Relaxed structures: LiCl

In LiCl, a fraction x of the Li atoms was replaced by Na. Every composition used one cell of 8 atoms with 4 of these sites, and the atoms and the lattice relaxed.

LiCl (P63/mmc), relaxed in r2SCAN+D3(BJ)-ATM:
{"group": "P6_3/mmc", "cell": {"a": 4.133, "c": 5.194}, "sites": [["Cl", "2d", "1/3", "2/3", 0.75], ["Li", "2c", "1/3", "2/3", 0.25]]}

LiCl (P63/mmc), relaxed in HISS:
{"group": "P6_3/mmc", "cell": {"a": 4.155, "c": 5.204}, "sites": [["Cl", "2c", "1/3", "2/3", 0.25], ["Li", "2d", "1/3", "2/3", 0.75]]}

NaLi3Cl4 (Imm2), unstable to distortion according to a learned potential, relaxed in PBEsol:
{"group": "Imm2", "cell": {"a": 4.253, "b": 10.521, "c": 7.56}, "sites": [["Cl", "2a", 0, 0, 0.3572], ["Cl", "2b", 0, 0.5, 0.3133], ["Cl", "4d", 0, 0.2449, 0.6663], ["Li", "2a", 0, 0, 0.6664], ["Li", "4d", 0, 0.2486, 0.3353], ["Na", "2b", 0, 0.5, 0.6599]]}

NaLi3Cl4 (Imm2), unstable to distortion according to a learned potential, relaxed in HSE06:
{"group": "Imm2", "cell": {"a": 4.265, "b": 10.726, "c": 7.572}, "sites": [["Cl", "2a", 0, 0, 0.3581], ["Cl", "2b", 0, 0.5, 0.3124], ["Cl", "4d", 0, 0.2469, 0.6664], ["Li", "2a", 0, 0, 0.6664], ["Li", "4d", 0, 0.2478, 0.3351], ["Na", "2b", 0, 0.5, 0.6601]]}

NaLiCl2 (Amm2), relaxed in r2SCAN:
{"group": "Amm2", "cell": {"a": 5.392, "b": 4.505, "c": 7.809}, "sites": [["Cl", "2a", 0, 0, 0.3334], ["Cl", "2b", 0.5, 0, 0.6666], ["Li", "2a", 0, 0, 0.6667], ["Na", "2b", 0.5, 0, 0.3334]]}

NaLiCl2 (Amm2), relaxed in PBEsol:
{"group": "Amm2", "cell": {"a": 5.356, "b": 4.502, "c": 7.791}, "sites": [["Cl", "2a", 0, 0, 0.3332], ["Cl", "2b", 0.5, 0, 0.6667], ["Li", "2b", 0.5, 0, 0.3333], ["Na", "2a", 0, 0, 0.6667]]}

NaLiCl2 (Amm2), relaxed in r2SCAN+D3(BJ)-ATM:
{"group": "Amm2", "cell": {"a": 5.36, "b": 4.475, "c": 7.743}, "sites": [["Cl", "2a", 0, 0, 0.3333], ["Cl", "2b", 0.5, 0, 0.6668], ["Li", "2a", 0, 0, 0.6666], ["Na", "2b", 0.5, 0, 0.3333]]}

NaLiCl2 (started in Amm2), relaxed in HISS:
{"group": "P-6m2", "cell": {"a": 4.511, "c": 5.381}, "sites": [["Cl", "1b", 0, 0, 0.5], ["Cl", "1e", "2/3", "1/3", 0], ["Li", "1a", 0, 0, 0], ["Na", "1f", "2/3", "1/3", 0.5]]}

NaLiCl2 (Amm2), relaxed in HSE06:
{"group": "Amm2", "cell": {"a": 5.416, "b": 4.522, "c": 7.84}, "sites": [["Cl", "2a", 0, 0, 0.3334], ["Cl", "2b", 0.5, 0, 0.6665], ["Li", "2a", 0, 0, 0.6667], ["Na", "2b", 0.5, 0, 0.3334]]}

Na3LiCl4 (Imm2), relaxed in PBEsol:
{"group": "Imm2", "cell": {"a": 4.594, "b": 10.911, "c": 7.98}, "sites": [["Cl", "2a", 0, 0, 0.686], ["Cl", "2b", 0, 0.5, 0.6466], ["Cl", "4d", 0, 0.2566, 0.3325], ["Li", "2b", 0, 0.5, 0.3376], ["Na", "2a", 0, 0, 0.334], ["Na", "4d", 0, 0.2492, 0.6654]]}

Na3LiCl4 (Imm2), relaxed in HSE06:
{"group": "Imm2", "cell": {"a": 4.61, "b": 11.042, "c": 8.034}, "sites": [["Cl", "2a", 0, 0, 0.6862], ["Cl", "2b", 0, 0.5, 0.645], ["Cl", "4d", 0, 0.2545, 0.3329], ["Li", "2b", 0, 0.5, 0.3389], ["Na", "2a", 0, 0, 0.3333], ["Na", "4d", 0, 0.249, 0.6653]]}

NaCl (P63/mmc), relaxed in r2SCAN:
{"group": "P6_3/mmc", "cell": {"a": 4.721, "c": 5.573}, "sites": [["Cl", "2c", "1/3", "2/3", 0.25], ["Na", "2d", "1/3", "2/3", 0.75]]}

NaCl (P63/mmc), relaxed in HISS:
{"group": "P6_3/mmc", "cell": {"a": 4.738, "c": 5.584}, "sites": [["Cl", "2c", "1/3", "2/3", 0.25], ["Na", "2d", "1/3", "2/3", 0.75]]}

NaCl (P63/mmc), relaxed in HSE06:
{"group": "P6_3/mmc", "cell": {"a": 4.752, "c": 5.615}, "sites": [["Cl", "2c", "1/3", "2/3", 0.25], ["Na", "2d", "1/3", "2/3", 0.75]]}
